Relaxed structures: Pb2ScTaO6

In Pb2ScTaO6, every Sc atom was replaced by As, Sb, Au or Bi. Each began in the structure of Pb2ScTaO6, and the atoms and the lattice relaxed within its symmetry.

Pb2AsTaO6 (Fm-3m), held on the lattice of Pb2ScTaO6, relaxed in PBE (VASP):
{"group": "Fm-3m", "cell": {"a": 8.203}, "sites": [["As", "4a", 0, 0, 0], ["O", "24e", 0, 0, 0.2577], ["Pb", "8c", 0.25, 0.25, 0.25], ["Ta", "4b", 0, 0, 0.5]]}
